Relaxed structures: SnPb4S2Te3

Biaxial strain was applied to SnPb4S2Te3 in the (001) plane. Positive strain is tensile. The atoms and the rest of the lattice relaxed, so that the only stress is the imposed one.

SnPb4S2Te3 (I4mm), unstable to distortion according to a learned potential, relaxed in HSE06 (VASP):
{"group": "I4mm", "cell": {"a": 4.456, "c": 31.566}, "sites": [["Pb", "2a", 0, 0, 0.0031], ["Pb", "2a", 0, 0, 0.206], ["Pb", "2a", 0, 0, 0.3985], ["Pb", "2a", 0, 0, 0.7961], ["S", "2a", 0, 0, 0.2942], ["S", "2a", 0, 0, 0.6971], ["Sn", "2a", 0, 0, 0.6119], ["Te", "2a", 0, 0, 0.102], ["Te", "2a", 0, 0, 0.4972], ["Te", "2a", 0, 0, 0.8938]]}

SnPb4S2Te3 (I4mm), -1.6% biaxial strain in the (001) plane, relaxed in HSE06 (VASP):
{"group": "I4mm", "cell": {"a": 4.385, "c": 31.764}, "sites": [["Pb", "2a", 0, 0, 0.004], ["Pb", "2a", 0, 0, 0.2059], ["Pb", "2a", 0, 0, 0.3986], ["Pb", "2a", 0, 0, 0.7963], ["S", "2a", 0, 0, 0.294], ["S", "2a", 0, 0, 0.6969], ["Sn", "2a", 0, 0, 0.6124], ["Te", "2a", 0, 0, 0.1022], ["Te", "2a", 0, 0, 0.4964], ["Te", "2a", 0, 0, 0.8932]]}

SnPb4S2Te3 (I4mm), -1.6% biaxial strain in the (001) plane, relaxed in PBEsol (VASP):
{"group": "I4mm", "cell": {"a": 4.338, "c": 30.975}, "sites": [["Pb", "2a", 0, 0, 0.2049], ["Pb", "2a", 0, 0, 0.3951], ["Pb", "2a", 0, 0, 0.7944], ["Pb", "2a", 0, 0, 0.9993], ["S", "2a", 0, 0, 0.2986], ["S", "2a", 0, 0, 0.6987], ["Sn", "2a", 0, 0, 0.6083], ["Te", "2a", 0, 0, 0.1027], ["Te", "2a", 0, 0, 0.5019], ["Te", "2a", 0, 0, 0.8962]]}

SnPb4S2Te3 (I4mm), -1.6% biaxial strain in the (001) plane, relaxed in r2SCAN (VASP):
{"group": "I4mm", "cell": {"a": 4.399, "c": 31.88}, "sites": [["Pb", "2a", 0, 0, 0.0045], ["Pb", "2a", 0, 0, 0.2062], ["Pb", "2a", 0, 0, 0.3983], ["Pb", "2a", 0, 0, 0.7963], ["S", "2a", 0, 0, 0.294], ["S", "2a", 0, 0, 0.6967], ["Sn", "2a", 0, 0, 0.6127], ["Te", "2a", 0, 0, 0.1025], ["Te", "2a", 0, 0, 0.4959], ["Te", "2a", 0, 0, 0.8928]]}

SnPb4S2Te3 (I4mm), -0.8% biaxial strain in the (001) plane, relaxed in HSE06 (VASP):
{"group": "I4mm", "cell": {"a": 4.421, "c": 31.652}, "sites": [["Pb", "2a", 0, 0, 0.0034], ["Pb", "2a", 0, 0, 0.2059], ["Pb", "2a", 0, 0, 0.3985], ["Pb", "2a", 0, 0, 0.7962], ["S", "2a", 0, 0, 0.2942], ["S", "2a", 0, 0, 0.697], ["Sn", "2a", 0, 0, 0.6121], ["Te", "2a", 0, 0, 0.1021], ["Te", "2a", 0, 0, 0.4969], ["Te", "2a", 0, 0, 0.8936]]}

SnPb4S2Te3 (I4mm), -0.8% biaxial strain in the (001) plane, relaxed in PBEsol (VASP):
{"group": "I4mm", "cell": {"a": 4.373, "c": 30.941}, "sites": [["Pb", "2a", 0, 0, 0.205], ["Pb", "2a", 0, 0, 0.395], ["Pb", "2a", 0, 0, 0.7944], ["Pb", "2a", 0, 0, 0.9997], ["S", "2a", 0, 0, 0.2984], ["S", "2a", 0, 0, 0.6988], ["Sn", "2a", 0, 0, 0.6082], ["Te", "2a", 0, 0, 0.1028], ["Te", "2a", 0, 0, 0.5015], ["Te", "2a", 0, 0, 0.8962]]}

SnPb4S2Te3 (I4mm), -0.8% biaxial strain in the (001) plane, relaxed in r2SCAN (VASP):
{"group": "I4mm", "cell": {"a": 4.434, "c": 31.764}, "sites": [["Pb", "2a", 0, 0, 0.0038], ["Pb", "2a", 0, 0, 0.2061], ["Pb", "2a", 0, 0, 0.3983], ["Pb", "2a", 0, 0, 0.7962], ["S", "2a", 0, 0, 0.2943], ["S", "2a", 0, 0, 0.6969], ["Sn", "2a", 0, 0, 0.6123], ["Te", "2a", 0, 0, 0.1023], ["Te", "2a", 0, 0, 0.4966], ["Te", "2a", 0, 0, 0.8932]]}

SnPb4S2Te3 (I4mm), +0.8% biaxial strain in the (001) plane, relaxed in HSE06 (VASP):
{"group": "I4mm", "cell": {"a": 4.492, "c": 31.518}, "sites": [["Pb", "2a", 0, 0, 0.003], ["Pb", "2a", 0, 0, 0.206], ["Pb", "2a", 0, 0, 0.3984], ["Pb", "2a", 0, 0, 0.7961], ["S", "2a", 0, 0, 0.2942], ["S", "2a", 0, 0, 0.6972], ["Sn", "2a", 0, 0, 0.612], ["Te", "2a", 0, 0, 0.1019], ["Te", "2a", 0, 0, 0.4973], ["Te", "2a", 0, 0, 0.8939]]}

SnPb4S2Te3 (I4mm), +0.8% biaxial strain in the (001) plane, relaxed in PBEsol (VASP):
{"group": "I4mm", "cell": {"a": 4.443, "c": 30.884}, "sites": [["Pb", "2a", 0, 0, 0.0003], ["Pb", "2a", 0, 0, 0.2052], ["Pb", "2a", 0, 0, 0.3952], ["Pb", "2a", 0, 0, 0.7945], ["S", "2a", 0, 0, 0.2979], ["S", "2a", 0, 0, 0.6989], ["Sn", "2a", 0, 0, 0.6084], ["Te", "2a", 0, 0, 0.1029], ["Te", "2a", 0, 0, 0.5008], ["Te", "2a", 0, 0, 0.896]]}

SnPb4S2Te3 (I4mm), +0.8% biaxial strain in the (001) plane, relaxed in r2SCAN (VASP):
{"group": "I4mm", "cell": {"a": 4.506, "c": 31.593}, "sites": [["Pb", "2a", 0, 0, 0.0031], ["Pb", "2a", 0, 0, 0.2061], ["Pb", "2a", 0, 0, 0.3981], ["Pb", "2a", 0, 0, 0.7961], ["S", "2a", 0, 0, 0.2944], ["S", "2a", 0, 0, 0.6971], ["Sn", "2a", 0, 0, 0.6121], ["Te", "2a", 0, 0, 0.1022], ["Te", "2a", 0, 0, 0.4971], ["Te", "2a", 0, 0, 0.8937]]}

SnPb4S2Te3 (I4mm), +1.6% biaxial strain in the (001) plane, relaxed in HSE06 (VASP):
{"group": "I4mm", "cell": {"a": 4.528, "c": 31.472}, "sites": [["Pb", "2a", 0, 0, 0.0029], ["Pb", "2a", 0, 0, 0.2061], ["Pb", "2a", 0, 0, 0.3984], ["Pb", "2a", 0, 0, 0.7961], ["S", "2a", 0, 0, 0.2941], ["S", "2a", 0, 0, 0.6972], ["Sn", "2a", 0, 0, 0.612], ["Te", "2a", 0, 0, 0.1019], ["Te", "2a", 0, 0, 0.4973], ["Te", "2a", 0, 0, 0.8939]]}

SnPb4S2Te3 (I4mm), +1.6% biaxial strain in the (001) plane, relaxed in PBEsol (VASP):
{"group": "I4mm", "cell": {"a": 4.479, "c": 30.86}, "sites": [["Pb", "2a", 0, 0, 0.0006], ["Pb", "2a", 0, 0, 0.2053], ["Pb", "2a", 0, 0, 0.3954], ["Pb", "2a", 0, 0, 0.7945], ["S", "2a", 0, 0, 0.2976], ["S", "2a", 0, 0, 0.6988], ["Sn", "2a", 0, 0, 0.6086], ["Te", "2a", 0, 0, 0.1028], ["Te", "2a", 0, 0, 0.5005], ["Te", "2a", 0, 0, 0.8958]]}

SnPb4S2Te3 (I4mm), +1.6% biaxial strain in the (001) plane, relaxed in r2SCAN (VASP):
{"group": "I4mm", "cell": {"a": 4.542, "c": 31.553}, "sites": [["Pb", "2a", 0, 0, 0.003], ["Pb", "2a", 0, 0, 0.2062], ["Pb", "2a", 0, 0, 0.398], ["Pb", "2a", 0, 0, 0.7961], ["S", "2a", 0, 0, 0.2944], ["S", "2a", 0, 0, 0.6972], ["Sn", "2a", 0, 0, 0.6122], ["Te", "2a", 0, 0, 0.1022], ["Te", "2a", 0, 0, 0.4971], ["Te", "2a", 0, 0, 0.8937]]}

SnPb4S2Te3 (I4mm), +1.6% biaxial strain in the (001) plane, other dimensions held, relaxed in HSE06 (VASP):
{"group": "I4mm", "cell": {"a": 4.528, "c": 31.577}, "sites": [["Pb", "2a", 0, 0, 0.0032], ["Pb", "2a", 0, 0, 0.2062], ["Pb", "2a", 0, 0, 0.3987], ["Pb", "2a", 0, 0, 0.7961], ["S", "2a", 0, 0, 0.2937], ["S", "2a", 0, 0, 0.6971], ["Sn", "2a", 0, 0, 0.6124], ["Te", "2a", 0, 0, 0.1018], ["Te", "2a", 0, 0, 0.497], ["Te", "2a", 0, 0, 0.8937]]}

SnPb4S2Te3 (I4mm), +1.6% biaxial strain in the (001) plane, other dimensions held, relaxed in PBEsol (VASP):
{"group": "I4mm", "cell": {"a": 4.479, "c": 30.906}, "sites": [["Pb", "2a", 0, 0, 0.0007], ["Pb", "2a", 0, 0, 0.2054], ["Pb", "2a", 0, 0, 0.3956], ["Pb", "2a", 0, 0, 0.7946], ["S", "2a", 0, 0, 0.2975], ["S", "2a", 0, 0, 0.6987], ["Sn", "2a", 0, 0, 0.6087], ["Te", "2a", 0, 0, 0.1028], ["Te", "2a", 0, 0, 0.5003], ["Te", "2a", 0, 0, 0.8957]]}

SnPb4S2Te3 (I4mm), +1.6% biaxial strain in the (001) plane, other dimensions held, relaxed in r2SCAN (VASP):
{"group": "I4mm", "cell": {"a": 4.542, "c": 31.664}, "sites": [["Pb", "2a", 0, 0, 0.0034], ["Pb", "2a", 0, 0, 0.2063], ["Pb", "2a", 0, 0, 0.3983], ["Pb", "2a", 0, 0, 0.7962], ["S", "2a", 0, 0, 0.294], ["S", "2a", 0, 0, 0.6971], ["Sn", "2a", 0, 0, 0.6125], ["Te", "2a", 0, 0, 0.1021], ["Te", "2a", 0, 0, 0.4967], ["Te", "2a", 0, 0, 0.8935]]}
